Orthorhombic Ca2YInSe5 from first principles

Ca2YInSe5 was modelled from Ba2YInSe5 (Cmc21) by replacing Ba by Ca.

PBEsol: plane-wave DFT (VASP), gave the structure
HSE06@PBE: hybrid DFT (GPAW), at the PBEsol geometry
MACE-MPA-0: machine-learned potential, relaxed for itself

Computing times, on virtual CPUs of a shared server
Method | k-points | One run
PBEsol (VASP) | 5×5×2 | not given
r2SCAN (VASP) | 5×5×2 | not given
HSE06@PBE (GPAW) | 3×3×1 | 6.3 min on 4 CPUs
MACE-MPA-0 | n/a | under 1 s on 1 CPU
One run is the wall time to compute the 18-atom cell from scratch, at fixed geometry with those k-points, plus any analysis of its bands, orbitals and charges, which differs between methods.

The crystal is orthorhombic (Cmc21). Its primitive cell in extended XYZ format, in Å:
18
Lattice="-4.0538 0 0 -2.0269 -8.7919 0 0 0 12.6582" pbc="T T T"
Se -4.054 -6.481 6.289
Se -2.027 -2.311 12.618
Se -4.054 -5.008 2.14
Se -2.027 -3.784 8.469
Se -4.054 -5.506 10.864
Se -2.027 -3.286 4.535
Se -2.027 -0.143 9.596
Se -4.054 -8.649 3.267
Se -4.054 -0.879 7.187
Se -2.027 -7.913 0.858
Y -4.054 -3.733 6.518
Y -2.027 -5.059 0.189
In -4.054 -8.051 11.938
In -2.027 -0.741 5.609
Ca -4.054 -2.368 10.248
Ca -2.027 -6.423 3.919
Ca -4.054 -2.004 2.221
Ca -2.027 -6.787 8.55

Property | Method and value
Band gap (eV) | PBEsol gives 1.32, HSE06@PBE gives 2.25
Formation energy (eV/atom) | PBEsol gives −1.528, MACE-MPA-0 gives −1.524
Volume per atom (Å³) | PBEsol gives 25.06, MACE-MPA-0 gives 26.61
Bulk modulus (GPa) | MACE-MPA-0 gives 36

In PBEsol the gap is nearly direct; the valence edge is mainly Se p.

At 0 K, MACE-MPA-0 finds no imaginary vibration in a supercell of 72 atoms.